Crystal record: In2BiSbSe4 (C2/m)

In2BiSbSe4 was modelled from Tl2BiSbS4 (C2/m; itself made from TlBiSe2 by substitution) by replacing Tl by In, then replacing S by Se.

How was it computed?
We optimised the atoms and lattice with plane-wave PBEsol in GPAW, keeping the symmetry. For comparison we relaxed it with the machine-learned potential PET-OMat-S.

Computing times, on virtual CPUs of a shared server
Method | k-points | One run
PBEsol (GPAW) | 7×7×4 | 5.2 min on 2 CPUs
r2SCAN (VASP) | 7×7×4 | not given
PET-OMat-S | n/a | under 1 s on 1 CPU
One run is the wall time to compute the 8-atom cell from scratch, at fixed geometry with those k-points, plus any analysis of its bands, orbitals and charges, which differs between methods.

Where are the atoms?
The crystal is monoclinic (C2/m). Its primitive cell in JSON:
{"lattice_angstrom": [[7.0967, -2.0961, -0.076], [7.0967, 2.0961, -0.076], [-1.1581, 0.0, 7.1672]], "species": ["Se", "Se", "Se", "Se", "Sb", "In", "In", "Bi"], "fractional": [[0.1176, 0.1176, 0.3787], [0.38, 0.38, 0.1328], [0.62, 0.62, 0.8672], [0.8824, 0.8824, 0.6213], [0.5, 0.5, 0.5], [0.7467, 0.7467, 0.2497], [0.2533, 0.2533, 0.7503], [0.0, 0.0, 0.0]]}

In has 6 Se at 3.04 Å; Bi has 6 Se at 2.96 Å; Sb has 6 Se at 2.91 Å.

What is known of its stability?
At 0 K, PET-OMat-S finds no imaginary vibration in a supercell of 64 atoms.

What does the calculation predict?
Property | PBEsol | PET-OMat-S
Formation energy (eV/atom) | −0.333 | −0.351
Volume per atom (Å³) | 26.61 | 28.81
Bulk modulus (GPa) | n/a | 41

It has no band gap in PBEsol.